Crystal record: Sc6AlIn3N10 (Amm2)

This crystal was modelled from Sc3In2N5 (I4/mmm; itself made from ScN by substitution) by replacing 25% of the In by Al in an ordered pattern.

How was it computed?
We optimised the atoms and lattice with plane-wave r2SCAN in VASP, keeping the symmetry. We then ran mBJ (VASP) on the result. For comparison we relaxed it with PBE (VASP).

Computing times, on virtual CPUs of a shared server
Method | k-points | One run
r2SCAN (VASP) | 5×5×5 | 4.9 min on 6 CPUs
PBE (VASP) | 5×5×5 | 4.3 min on 4 CPUs
mBJ (VASP) | 5×5×5 | 27 min on 6 CPUs
One run is the wall time to compute the 20-atom cell from scratch, at fixed geometry with those k-points, plus any analysis of its bands, orbitals and charges, which differs between methods.

What does the calculation predict?
Property | r2SCAN | mBJ | PBE
Band gap (eV) | 0.79 | 1.27 | 0.45
Formation energy (eV/atom) | −1.378 | n/a | −1.090
Volume per atom (Å³) | 11.59 | n/a | 11.77
Harmonic-mean electron mass (m_e) | 0.330 | 0.440 | 0.298

In r2SCAN the gap is indirect; the valence edge is mainly N p; the conduction edge is mainly Sc d.

What is known of its stability?
At 0 K, the machine-learned potential PET-OMat-S finds it unstable, with imaginary vibration at the zone centre (down to 186i cm⁻¹). Its r2SCAN energy of mixing from Sc3In2N5 and Sc3Al2N5 in the I4/mmm structure is +12 meV/atom.

Where are the atoms?
The crystal is orthorhombic (Amm2). Its primitive cell in extended XYZ format, in Å:
20
Lattice="0 0 4.5225 0 -4.5238 0 11.3335 2.2619 0" pbc="T T T"
N 4.366 0 2.261
N 4.583 -2.262 0
N 2.281 0 0
N 2.28 -2.262 2.261
N 0.004 -2.262 0
N 0.252 0 2.261
N 9.058 0 2.261
N 9.092 -2.262 0
N 6.704 0 0
N 6.721 -2.262 2.261
Sc 6.757 0 2.261
Sc 6.746 -2.262 0
Sc 4.467 0 0
Sc 4.467 -2.262 2.261
Sc 0.087 0 0
Sc 0.093 -2.262 2.261
Al 2.291 0 2.261
In 2.286 -2.262 0
In 9.054 0 0
In 9.081 -2.262 2.261